Relaxed structures: GaAl2As3

Films of GaAl2As3 with (100) faces were cut to different thicknesses. Each has the bulk's composition, and bare surfaces. Indices refer to the conventional cell of the ordered crystal (I-4m2). On the cubic axes of the simpler crystal in which Al and Ga aren't told apart, (100) is of the type {110}. The in-plane lattice was held at the bulk's, and all atoms relaxed.

The (100) surface of GaAl2As3 (I-4m2), 4.0 Å film, relaxed in PBEsol (GPAW):
12
Lattice="4.0264 0 0 0 17.0171 0 0 0 15.0091" pbc="T T F"
As 0 4.454 6.042
As 0 10.275 6.325
As 0 15.749 6.418
Al 2.013 5.395 7.046
Ga 2.013 16.782 7.347
Al 2.013 11.159 7.387
Al 0 2.651 7.622
Ga 0 8.273 7.662
Al 0 13.904 7.963
As 2.013 7.24 8.591
As 2.013 1.766 8.684
As 2.013 12.962 8.967

The (100) surface of GaAl2As3 (I-4m2), 6.0 Å film, relaxed in PBEsol (GPAW):
18
Lattice="4.0264 0 0 0 17.0171 0 0 0 17.0181" pbc="T T F"
As 0 4.24 6.269
As 0 9.902 6.25
As 0 15.56 6.274
Al 2.013 5.453 6.901
Al 2.013 11.12 6.883
Ga 2.013 16.792 6.907
As 2.013 1.653 8.509
Al 0 3.121 8.509
As 2.013 7.315 8.509
Ga 0 8.802 8.509
As 2.013 12.966 8.509
Al 0 14.436 8.509
Al 2.013 5.453 10.117
Al 2.013 11.12 10.135
Ga 2.013 16.792 10.111
As 0 4.24 10.749
As 0 15.56 10.744
As 0 9.902 10.768

The (100) surface of GaAl2As3 (I-4m2), 8.0 Å film, relaxed in PBEsol (GPAW):
24
Lattice="4.0264 0 0 0 17.0171 0 0 0 19.0272" pbc="T T F"
As 0 4.249 6.232
As 0 9.898 6.247
As 0 15.563 6.243
Al 2.013 5.38 7.01
Al 2.013 11.044 7.015
Ga 2.013 16.727 6.999
Al 0 3.01 8.359
Ga 0 8.676 8.399
Al 0 14.338 8.382
As 2.013 1.584 8.552
As 2.013 7.235 8.58
As 2.013 12.907 8.579
As 0 4.398 10.448
As 0 15.744 10.448
As 0 10.093 10.475
Ga 2.013 0.167 10.628
Al 2.013 5.829 10.645
Al 2.013 11.519 10.668
Al 0 2.536 12.013
Ga 0 8.218 12.028
Al 0 13.889 12.017
As 2.013 1.39 12.78
As 2.013 7.054 12.785
As 2.013 12.757 12.795

The (100) surface of GaAl2As3 (I-4m2), 10.0 Å film, relaxed in PBEsol (GPAW):
30
Lattice="4.0264 0 0 0 17.0171 0 0 0 21.0363" pbc="T T F"
As 0 4.185 6.267
As 0 9.853 6.255
As 0 15.529 6.274
Al 2.013 5.341 6.984
Al 2.013 11.016 6.972
Ga 2.013 16.705 6.988
Al 0 2.992 8.428
Ga 0 8.663 8.433
Al 0 14.325 8.43
As 2.013 1.572 8.521
As 2.013 7.226 8.508
As 2.013 12.899 8.504
Ga 2.013 0.106 10.518
As 0 4.344 10.518
Al 2.013 5.792 10.518
As 0 10.028 10.518
Al 2.013 11.467 10.518
As 0 15.67 10.518
As 2.013 1.572 12.515
As 2.013 7.226 12.528
As 2.013 12.899 12.532
Al 0 2.992 12.608
Ga 0 8.663 12.603
Al 0 14.325 12.606
Ga 2.013 16.705 14.048
Al 2.013 5.341 14.053
Al 2.013 11.016 14.065
As 0 4.185 14.77
As 0 9.853 14.782
As 0 15.529 14.762
